Tetragonal Zr4CN3 from first principles

The starting structure is that of ZrN (Fm-3m), with 1/4 of the N replaced by C in one ordered arrangement.

Method
The geometry is from r2SCAN (our DFT code, 500 eV cutoff) under symmetry constraints. Values from PBEsol (our DFT code) and the machine-learned potential PET-OMat-S follow a separate relaxation.

Computing times, on virtual CPUs of a shared AMD EPYC server
Method | k-points | One run
r2SCAN (our DFT code) | 12×12×12 | 81 s on 1 CPU
PBEsol (our DFT code) | 12×12×12 | 52 s on 1 CPU
OFR2 (VASP) | 12×12×12 | not given
r2SCAN+rVV10+SOC (our DFT code) | 12×12×12 | 1.8 min on 2 CPUs
HSE06 (our DFT code) | 10×10×10 | 50 s on 12 CPUs
PET-OMat-S | n/a | under 1 s on 1 CPU
One run is the wall time to compute the 8-atom cell from scratch, at fixed geometry with those k-points, plus any analysis of its bands, orbitals and charges, which differs between methods.

The formation energy's elemental references include diamond-cubic C. The resistivity is only the part that phonons cause in a perfect, ordered crystal, by the Boltzmann equation with harmonic phonons and no thermal expansion. In tests, half of 74 compounds measured 1.1 to 2 times r2SCAN's value, or 1.2 to 2.1 times PBEsol's, in part from their defects. A quarter measured more, carbides often several times as much, and a few about a third less than was computed. The mean over directions is the inverse of the mean conductivity, and is near a polycrystal's value.

Structure
The crystal is tetragonal (I4/mmm). Its primitive cell in extended XYZ format, in Å:
8
Lattice="-2.3076 2.3076 4.626 2.3076 -2.3076 4.626 2.3076 2.3076 -4.626" pbc="T T T"
C 0 0 4.626
N 0 2.308 2.313
N 0 0 0
N 2.308 0 2.313
Zr 2.308 0 0
Zr 0 0 2.359
Zr 0 2.308 0
Zr 0 0 6.893

Stability
At 0 K, r2SCAN finds no imaginary vibration in a supercell of 512 atoms.

Properties
Method | Formation energy (eV/atom) | Volume per atom (Å³) | Resistivity from phonons at 300 K (mean over directions), in μΩ cm | Bulk modulus (GPa)
r2SCAN | −1.767 | 12.32 | 15.3 | n/a
PBEsol | −1.718 | 12.03 | 13.3 | 261
PET-OMat-S | −1.627 | 12.37 | n/a | 235

It has no band gap in r2SCAN, and the states at the Fermi level are mainly Zr d. It has none in HSE06 either.